Relaxed structures: In4AsSb3

In In4AsSb3, every In atom was replaced by Al or Ga. Each began in the structure of In4AsSb3, and the atoms and the lattice relaxed within its symmetry.

Ga4AsSb3 (R3m), held on the lattice of In4AsSb3, relaxed in PBEsol (VASP):
{"group": "R3m", "cell": {"a": 4.538, "c": 44.45}, "sites": [["As", "3a", 0, 0, 0.6884], ["Ga", "3a", 0, 0, 0.0034], ["Ga", "3a", 0, 0, 0.251], ["Ga", "3a", 0, 0, 0.4988], ["Ga", "3a", 0, 0, 0.7467], ["Sb", "3a", 0, 0, 0.1872], ["Sb", "3a", 0, 0, 0.4352], ["Sb", "3a", 0, 0, 0.9393]]}
